Relaxed structures: In3PAsSb

In In3PAsSb, every In atom was replaced by Al or Ga. Each began in the structure of In3PAsSb, and the atoms and the lattice relaxed within its symmetry.

Al3PAsSb (P3m1), relaxed in PBEsol (VASP):
{"group": "P3m1", "cell": {"a": 4.076, "c": 10.03}, "sites": [["Al", "1a", 0, 0, 0.0066], ["Al", "1b", "1/3", "2/3", 0.6828], ["Al", "1c", "2/3", "1/3", 0.3124], ["As", "1b", "1/3", "2/3", 0.9277], ["P", "1a", 0, 0, 0.2434], ["Sb", "1c", "2/3", "1/3", 0.5771]]}

Ga3PAsSb (P3m1), relaxed in PBEsol (VASP):
{"group": "P3m1", "cell": {"a": 4.058, "c": 9.966}, "sites": [["As", "1b", "1/3", "2/3", 0.9263], ["Ga", "1a", 0, 0, 0.0062], ["Ga", "1b", "1/3", "2/3", 0.6817], ["Ga", "1c", "2/3", "1/3", 0.3137], ["P", "1a", 0, 0, 0.2433], ["Sb", "1c", "2/3", "1/3", 0.5788]]}

Ga3PAsSb (P3m1), held on the lattice of In3PAsSb, relaxed in PBEsol (VASP):
{"group": "P3m1", "cell": {"a": 4.356, "c": 10.707}, "sites": [["As", "1b", "1/3", "2/3", 0.9248], ["Ga", "1a", 0, 0, 0.0062], ["Ga", "1b", "1/3", "2/3", 0.6812], ["Ga", "1c", "2/3", "1/3", 0.3142], ["P", "1a", 0, 0, 0.2401], ["Sb", "1c", "2/3", "1/3", 0.5835]]}
